Relaxed structures: Ca3In2As4

Biaxial strain was applied to Ca3In2As4 in the (010) plane. Positive strain is tensile. Indices refer to the conventional cell of the ordered crystal (Pnnm). The atoms and the rest of the lattice relaxed, so that the only stress is the imposed one.

Ca3In2As4 (Pnnm), relaxed in PBEsol (VASP):
{"group": "Pnnm", "cell": {"a": 6.517, "b": 16.037, "c": 4.326}, "sites": [["As", "4g", 0.222, 0.1735, 0], ["As", "4g", 0.239, 0.9286, 0.5], ["Ca", "2a", 0, 0, 0], ["Ca", "4g", 0.2179, 0.3047, 0.5], ["In", "4g", 0.1427, 0.5887, 0]]}

Ca3In2As4 (Pnnm), -3% biaxial strain in the (010) plane, relaxed in PBEsol (VASP):
{"group": "Pnnm", "cell": {"a": 6.322, "b": 16.34, "c": 4.196}, "sites": [["As", "4g", 0.218, 0.1748, 0], ["As", "4g", 0.2392, 0.9295, 0.5], ["Ca", "2a", 0, 0, 0], ["Ca", "4g", 0.2207, 0.3054, 0.5], ["In", "4g", 0.1493, 0.5885, 0]]}

Ca3In2As4 (Pnnm), -1.5% biaxial strain in the (010) plane, relaxed in PBEsol (VASP):
{"group": "Pnnm", "cell": {"a": 6.42, "b": 16.184, "c": 4.261}, "sites": [["As", "4g", 0.2199, 0.1741, 0], ["As", "4g", 0.239, 0.9291, 0.5], ["Ca", "2a", 0, 0, 0], ["Ca", "4g", 0.2202, 0.305, 0.5], ["In", "4g", 0.1457, 0.5887, 0]]}

Ca3In2As4 (Pnnm), +1.5% biaxial strain in the (010) plane, relaxed in PBEsol (VASP):
{"group": "Pnnm", "cell": {"a": 6.615, "b": 15.891, "c": 4.391}, "sites": [["As", "4g", 0.2246, 0.1729, 0], ["As", "4g", 0.239, 0.928, 0.5], ["Ca", "2a", 0, 0, 0], ["Ca", "4g", 0.2128, 0.3042, 0.5], ["In", "4g", 0.1398, 0.5887, 0]]}

Ca3In2As4 (Pnnm), +3% biaxial strain in the (010) plane, relaxed in PBEsol (VASP):
{"group": "Pnnm", "cell": {"a": 6.713, "b": 15.739, "c": 4.456}, "sites": [["As", "4g", 0.2278, 0.1722, 0], ["As", "4g", 0.2391, 0.927, 0.5], ["Ca", "2a", 0, 0, 0], ["Ca", "4g", 0.2044, 0.3036, 0.5], ["In", "4g", 0.1372, 0.5884, 0]]}

Ca3In2As4 (Pnnm), +3% biaxial strain in the (010) plane, other dimensions held, relaxed in PBEsol (VASP):
{"group": "Pnnm", "cell": {"a": 6.713, "b": 16.037, "c": 4.456}, "sites": [["As", "4g", 0.2296, 0.1719, 0], ["As", "4g", 0.2401, 0.9285, 0.5], ["Ca", "2a", 0, 0, 0], ["Ca", "4g", 0.2125, 0.3046, 0.5], ["In", "4g", 0.1379, 0.5883, 0]]}
